Relaxed structures: Al5P4As

One point defect at a time was put into Al5P4As: Al vacancy (next to 1 As and 3 P); P-on-Al antisite (next to 2 As and 2 P); P vacancy (site 1 of 2). The perfect cell has 30 atoms. Its lattice was held, and the atoms relaxed.

Al5P4As (Cm), relaxed in r2SCAN (VASP):
{"group": "Cm", "cell": {"a": 6.749, "b": 19.49, "c": 3.899, "beta": 125.29}, "sites": [["Al", "2a", 0.0128, 0.5, 0.0129], ["Al", "4b", 0.4966, 0.3969, 0.9966], ["Al", "4b", 0.4971, 0.2, 0.997], ["As", "2a", 0.2496, 0, 0.2498], ["P", "4b", 0.2498, 0.2013, 0.2497], ["P", "4b", 0.2504, 0.3985, 0.2504]]}

Al5P4As (started in Cm), relaxed in PBEsol (VASP) (doubtful: it relaxed to a cell whose proportions differ from the given one's by over 8%):
{"group": "Imm2", "cell": {"a": 3.9, "b": 19.49, "c": 5.507}, "sites": [["Al", "2a", 0, 0, 0.9866], ["Al", "4d", 0, 0.1999, 0.0032], ["Al", "4d", 0, 0.3967, 0.0035], ["As", "2b", 0, 0.5, 0.7506], ["P", "4d", 0, 0.1016, 0.7495], ["P", "4d", 0, 0.2985, 0.7501]]}

A neutral Al vacancy (next to 1 As and 3 P) in Al5P4As (Cm), 30-atom cell, spin-polarized, relaxed in r2SCAN (VASP):
29
Lattice="-3.8992 0 -5.509 -7.7985 0 5.509 1.9496 9.7452 2.7545" pbc="T T T"
As -3.898 0.087 -4.186
Al -5.833 0.026 -2.705
Al -1.952 0.004 -2.7
P -5.854 1.975 -1.361
P -1.99 1.962 -1.389
P -5.847 5.817 -1.381
P -1.954 5.842 -1.384
Al -7.807 1.998 0.004
Al -3.898 2.008 -0.001
Al -7.798 5.833 -0.015
Al -3.9 5.847 -0.015
P -7.794 3.918 1.383
P -3.906 3.923 1.387
P 0.005 3.945 1.417
P -7.794 7.749 1.382
P -3.891 7.778 1.364
P -0.009 7.758 1.369
Al -1.953 3.877 2.739
Al -5.842 7.733 2.729
Al -1.953 7.732 2.734
Al -9.749 7.773 2.724
Al -9.729 3.888 2.75
Al -5.862 3.888 2.759
P -5.81 1.958 4.122
P -5.843 5.821 4.128
As -5.843 9.729 4.134
As -1.956 9.743 4.141
Al -7.795 5.822 5.478
Al -3.915 9.728 5.601

A neutral Al vacancy (next to 1 As and 3 P) in Al5P4As (Cm), 30-atom cell, spin-polarized, relaxed in PBEsol (VASP) (doubtful):
29
Lattice="-3.8999 0 -5.5074 -7.7997 0 5.5074 1.9499 9.7448 2.7537" pbc="T T T"
As -3.897 0.346 -4.352
Al -1.962 7.841 -2.761
Al -5.791 0.039 -2.748
Al -2.001 0.055 -2.708
Al -1.952 3.844 -2.746
P -5.861 1.969 -1.379
P -5.848 5.801 -1.392
P -1.959 5.851 -1.396
P -1.896 1.945 -1.292
Al -7.824 1.991 0
Al -3.89 2.012 -0.03
Al -7.797 5.813 -0.003
Al -3.904 5.835 -0.019
P 0.017 3.784 1.336
P -3.884 7.79 1.337
P -0.02 7.769 1.349
As -3.906 0.006 1.386
P -7.789 3.901 1.408
P -3.915 3.911 1.393
P -7.795 7.744 1.396
Al -1.929 3.864 2.701
Al -5.833 7.731 2.732
Al -1.96 7.727 2.729
Al -5.863 3.838 2.802
Al -5.86 0.013 2.905
P -5.838 5.808 4.135
P -5.903 1.945 4.241
As -5.837 9.725 4.154
Al -7.797 5.773 5.496

A neutral P-on-Al antisite (next to 2 As and 2 P) in Al5P4As (Cm), 30-atom cell, relaxed in r2SCAN (VASP):
30
Lattice="-3.8992 0 -5.509 -7.7985 0 5.509 1.9496 9.7452 2.7545" pbc="T T T"
As -3.908 0 -4.168
Al -5.845 0 -2.667
P -1.952 0 -2.661
P -5.851 1.98 -1.366
P -5.847 5.818 -1.374
P -1.945 5.838 -1.371
P -1.944 2.074 -1.35
Al -7.814 2.03 -0.026
Al -3.894 2.023 -0.019
Al -7.799 5.842 -0.025
Al -3.895 5.847 -0.016
As -7.802 0 1.351
As -3.893 0 1.368
P -7.803 3.931 1.376
P -3.898 3.928 1.381
P 0.005 3.907 1.384
P 0.005 7.671 1.405
P -7.801 7.764 1.367
P -3.901 7.766 1.389
Al -9.75 3.934 2.738
Al -5.849 3.903 2.73
Al -1.946 3.898 2.738
Al -9.739 7.718 2.727
Al -5.865 7.715 2.728
Al -1.945 7.722 2.735
Al -5.85 0 2.829
P -5.852 1.982 4.122
P -5.853 5.814 4.13
Al -7.789 2.027 5.482
Al -7.801 5.811 5.493

A neutral P-on-Al antisite (next to 2 As and 2 P) in Al5P4As (Cm), 30-atom cell, relaxed in PBEsol (VASP) (doubtful: it relaxed to a cell whose proportions differ from the given one's by over 8%):
30
Lattice="-3.8999 0 -5.5074 -7.7997 0 5.5074 1.9499 9.7448 2.7537" pbc="T T T"
As -3.902 0 -4.155
Al -5.846 0 -2.658
P -1.949 0 -2.653
P -5.854 1.983 -1.363
P -1.944 2.046 -1.361
P -5.847 5.817 -1.376
P -1.948 5.83 -1.375
Al -7.816 2.034 -0.024
Al -3.895 2.021 -0.021
Al -7.799 5.843 -0.026
Al -3.896 5.847 -0.019
As -7.805 0 1.355
As -3.893 0 1.37
P -7.804 3.934 1.377
P -3.897 3.927 1.377
P 0.002 3.915 1.379
P 0.006 7.699 1.393
P -7.802 7.761 1.369
P -3.904 7.762 1.391
Al -9.753 3.925 2.734
Al -5.849 3.902 2.727
Al -1.946 3.898 2.735
Al -9.74 7.719 2.727
Al -5.866 7.711 2.73
Al -1.945 7.723 2.732
Al -5.851 0 2.834
P -5.852 1.984 4.123
P -5.854 5.811 4.131
Al -7.79 2.026 5.48
Al -7.804 5.82 5.487

A neutral P vacancy (site 1 of 2) in Al5P4As (Cm), 30-atom cell, spin-polarized, relaxed in r2SCAN (VASP):
29
Lattice="-3.8992 0 -5.509 -7.7985 0 5.509 1.9496 9.7452 2.7545" pbc="T T T"
Al -5.858 0.002 -2.677
Al -1.915 0.013 -2.689
P -5.853 2.004 -1.382
P -5.841 5.805 -1.399
As -1.936 9.726 -1.362
P -1.936 1.967 -1.331
P -1.934 5.817 -1.343
Al -7.804 5.496 -0.066
Al -3.922 2.024 -0.01
Al -7.803 2.41 -0.039
Al -3.918 5.835 -0.007
As -7.805 0.187 1.311
P -7.809 7.588 1.318
As -3.909 0 1.381
P -3.969 3.924 1.403
P 0.096 3.919 1.385
P -3.908 7.77 1.383
P 0.017 7.777 1.391
Al -1.917 3.897 2.715
Al -9.72 7.711 2.734
Al -1.953 7.743 2.736
Al -5.877 7.811 2.717
Al -9.652 3.885 2.808
Al -5.979 3.887 2.764
P -5.86 1.95 4.127
P -5.876 5.846 4.104
Al -7.773 1.992 5.515
Al -7.776 5.855 5.516
Al -3.93 9.666 5.563

A neutral P vacancy (site 1 of 2) in Al5P4As (Cm), 30-atom cell, spin-polarized, relaxed in PBEsol (VASP) (doubtful: it relaxed to a cell whose proportions differ from the given one's by over 8%):
29
Lattice="-3.8999 0 -5.5074 -7.7997 0 5.5074 1.9499 9.7448 2.7537" pbc="T T T"
Al -5.863 0.007 -2.664
Al -1.914 0.01 -2.688
P -5.869 2.011 -1.363
P -5.849 5.801 -1.388
P -1.931 5.802 -1.358
As -1.941 9.726 -1.362
P -1.936 1.972 -1.343
Al -3.921 2.033 -0.015
Al -7.811 2.455 -0.003
Al -7.81 5.476 -0.047
Al -3.915 5.831 -0.013
As -7.803 0.206 1.306
P -7.809 7.572 1.315
As -3.909 0.005 1.379
P -3.959 3.927 1.405
P 0.088 3.919 1.38
P -3.908 7.766 1.382
P 0.014 7.772 1.389
Al -5.967 3.88 2.749
Al -1.917 3.895 2.719
Al -9.722 7.706 2.73
Al -1.955 7.739 2.738
Al -5.878 7.814 2.719
Al -9.65 3.877 2.768
P -5.85 1.952 4.134
P -5.873 5.84 4.102
Al -7.777 1.995 5.506
Al -7.781 5.852 5.506
Al -3.93 9.66 5.57
